Relaxed structures: TaVNi6

A uniaxial stress strained TaVNi6 along [100]. Positive strain is tensile. Indices refer to the conventional cell of the ordered crystal (Cmmm). On the tetragonal axes of the simpler crystal in which V and Ta aren't told apart, [100] is of the type <110>. The atoms and the rest of the lattice relaxed, so that the only stress is the imposed one.

TaVNi6 (Cmmm), +1% uniaxial strain along [100], relaxed in r2SCAN:
{"group": "Cmmm", "cell": {"a": 5.07, "b": 7.226, "c": 5.025}, "sites": [["Ni", "2b", 0, 0.5, 0], ["Ni", "2d", 0, 0, 0.5], ["Ni", "8m", 0.25, 0.25, 0.243], ["Ta", "2c", 0, 0.5, 0.5], ["V", "2a", 0, 0, 0]]}

TaVNi6 (Cmmm), +1% uniaxial strain along [100], relaxed in PBEsol:
{"group": "Cmmm", "cell": {"a": 5.055, "b": 7.206, "c": 5.011}, "sites": [["Ni", "2b", 0, 0.5, 0], ["Ni", "2d", 0, 0, 0.5], ["Ni", "8m", 0.25, 0.25, 0.2431], ["Ta", "2c", 0, 0.5, 0.5], ["V", "2a", 0, 0, 0]]}

TaVNi6 (Cmmm), +1% uniaxial strain along [100], relaxed in HISS:
{"group": "Cmmm", "cell": {"a": 5.031, "b": 7.194, "c": 4.976}, "sites": [["Ni", "2b", 0, 0.5, 0], ["Ni", "2d", 0, 0, 0.5], ["Ni", "8m", 0.25, 0.25, 0.2431], ["Ta", "2c", 0, 0.5, 0.5], ["V", "2a", 0, 0, 0]]}

TaVNi6 (Cmmm), +2% uniaxial strain along [100], relaxed in r2SCAN:
{"group": "Cmmm", "cell": {"a": 5.12, "b": 7.19, "c": 5.022}, "sites": [["Ni", "2b", 0, 0.5, 0], ["Ni", "2d", 0, 0, 0.5], ["Ni", "8m", 0.25, 0.25, 0.2431], ["Ta", "2c", 0, 0.5, 0.5], ["V", "2a", 0, 0, 0]]}

TaVNi6 (Cmmm), +2% uniaxial strain along [100], relaxed in PBEsol:
{"group": "Cmmm", "cell": {"a": 5.106, "b": 7.171, "c": 5.007}, "sites": [["Ni", "2b", 0, 0.5, 0], ["Ni", "2d", 0, 0, 0.5], ["Ni", "8m", 0.25, 0.25, 0.2432], ["Ta", "2c", 0, 0.5, 0.5], ["V", "2a", 0, 0, 0]]}

TaVNi6 (Cmmm), +2% uniaxial strain along [100], relaxed in HISS:
{"group": "Cmmm", "cell": {"a": 5.081, "b": 7.163, "c": 4.97}, "sites": [["Ni", "2b", 0, 0.5, 0], ["Ni", "2d", 0, 0, 0.5], ["Ni", "8m", 0.25, 0.25, 0.2431], ["Ta", "2c", 0, 0.5, 0.5], ["V", "2a", 0, 0, 0]]}

TaVNi6 (Cmmm), +3% uniaxial strain along [100], relaxed in r2SCAN:
{"group": "Cmmm", "cell": {"a": 5.171, "b": 7.152, "c": 5.02}, "sites": [["Ni", "2b", 0, 0.5, 0], ["Ni", "2d", 0, 0, 0.5], ["Ni", "8m", 0.25, 0.25, 0.2432], ["Ta", "2c", 0, 0.5, 0.5], ["V", "2a", 0, 0, 0]]}

TaVNi6 (Cmmm), +3% uniaxial strain along [100], relaxed in PBEsol:
{"group": "Cmmm", "cell": {"a": 5.156, "b": 7.134, "c": 5.005}, "sites": [["Ni", "2b", 0, 0.5, 0], ["Ni", "2d", 0, 0, 0.5], ["Ni", "8m", 0.25, 0.25, 0.2433], ["Ta", "2c", 0, 0.5, 0.5], ["V", "2a", 0, 0, 0]]}

TaVNi6 (Cmmm), +3% uniaxial strain along [100], relaxed in HISS:
{"group": "Cmmm", "cell": {"a": 5.13, "b": 7.13, "c": 4.966}, "sites": [["Ni", "2b", 0, 0.5, 0], ["Ni", "2d", 0, 0, 0.5], ["Ni", "8m", 0.25, 0.25, 0.2432], ["Ta", "2c", 0, 0.5, 0.5], ["V", "2a", 0, 0, 0]]}

TaVNi6 (Cmmm), +3% uniaxial strain along [100], relaxed in HSE06:
{"group": "Cmmm", "cell": {"a": 5.154, "b": 7.173, "c": 4.989}, "sites": [["Ni", "2b", 0, 0.5, 0], ["Ni", "2d", 0, 0, 0.5], ["Ni", "8m", 0.25, 0.25, 0.2434], ["Ta", "2c", 0, 0.5, 0.5], ["V", "2a", 0, 0, 0]]}

TaVNi6 (Cmmm), +3% uniaxial strain along [100], other dimensions held, relaxed in r2SCAN:
{"group": "Cmmm", "cell": {"a": 5.171, "b": 7.263, "c": 5.027}, "sites": [["Ni", "2b", 0, 0.5, 0], ["Ni", "2d", 0, 0, 0.5], ["Ni", "8m", 0.25, 0.25, 0.2435], ["Ta", "2c", 0, 0.5, 0.5], ["V", "2a", 0, 0, 0]]}

TaVNi6 (Cmmm), +3% uniaxial strain along [100], other dimensions held, relaxed in PBEsol:
{"group": "Cmmm", "cell": {"a": 5.156, "b": 7.241, "c": 5.014}, "sites": [["Ni", "2b", 0, 0.5, 0], ["Ni", "2d", 0, 0, 0.5], ["Ni", "8m", 0.25, 0.25, 0.2436], ["Ta", "2c", 0, 0.5, 0.5], ["V", "2a", 0, 0, 0]]}

TaVNi6 (Cmmm), +3% uniaxial strain along [100], other dimensions held, relaxed in HISS:
{"group": "Cmmm", "cell": {"a": 5.13, "b": 7.224, "c": 4.984}, "sites": [["Ni", "2b", 0, 0.5, 0], ["Ni", "2d", 0, 0, 0.5], ["Ni", "8m", 0.25, 0.25, 0.2434], ["Ta", "2c", 0, 0.5, 0.5], ["V", "2a", 0, 0, 0]]}
